Relaxed structures: Na2CuF4

Films of Na2CuF4 with (010) faces were cut to different thicknesses. Each has the bulk's composition, and bare surfaces. The in-plane lattice was held at the bulk's, and all atoms relaxed.

Na2CuF4 (P21/c), spin-polarized, relaxed in r2SCAN (VASP):
{"group": "P2_1/c", "cell": {"a": 3.26, "b": 9.167, "c": 5.58, "beta": 92.27}, "sites": [["Cu", "2a", 0, 0, 0], ["F", "4e", 0.0136, 0.693, 0.6258], ["F", "4e", 0.4288, 0.0505, 0.2358], ["Na", "4e", 0.4804, 0.1829, 0.5834]]}

The (010) surface of Na2CuF4 (P21/c), 4.6 Å film, spin-polarized, relaxed in r2SCAN (VASP):
7
Lattice="5.5696 0.029 0 -0.1373 3.2536 0 0 0 16.5578" pbc="T T F"
F 1.75 0.734 6.878
Na 0.165 2.295 6.929
F 4.395 0.651 7.485
Cu 2.785 0.014 8.279
F 1.037 2.632 9.073
Na 5.267 0.988 9.629
F 3.682 2.549 9.68

The (010) surface of Na2CuF4 (P21/c), 9.2 Å film, spin-polarized, relaxed in r2SCAN (VASP):
14
Lattice="5.5696 0.029 0 -0.1373 3.2536 0 0 0 21.1716" pbc="T T F"
F 1.883 0.056 6.554
Na 0.437 1.627 6.806
F 4.095 1.343 7.768
Cu 2.655 3.253 8.219
F 1.413 1.883 8.817
F 3.537 0.021 9.983
Na 5.062 1.678 10.044
Na 2.278 1.663 11.127
F 0.752 0.007 11.188
F 4.198 1.898 12.354
Cu -0.13 3.239 12.952
F 1.31 1.329 13.403
Na 3.222 1.642 14.366
F 4.667 0.07 14.617

The (010) surface of Na2CuF4 (P21/c), 13.8 Å film, spin-polarized, relaxed in r2SCAN (VASP):
21
Lattice="5.5696 0.029 0 -0.1373 3.2536 0 0 0 25.7855" pbc="T T F"
F 1.865 0.05 6.559
Na 0.417 1.619 6.81
F 4.082 1.336 7.781
Cu 2.628 3.257 8.231
F 1.399 1.877 8.814
F 3.51 0.023 9.999
Na 5.036 1.68 10.002
F 0.715 0.03 11.133
Na 2.271 1.677 11.178
F 4.178 1.881 12.416
Cu 0 0 12.893
F 1.254 1.401 13.37
Na 3.162 1.605 14.607
F 4.717 3.252 14.652
Na 0.397 1.603 15.783
F 1.922 3.26 15.786
F 4.033 1.405 16.971
Cu 2.804 0.025 17.555
F 1.351 1.946 18.005
Na 5.015 1.664 18.975
F 3.567 3.233 19.226
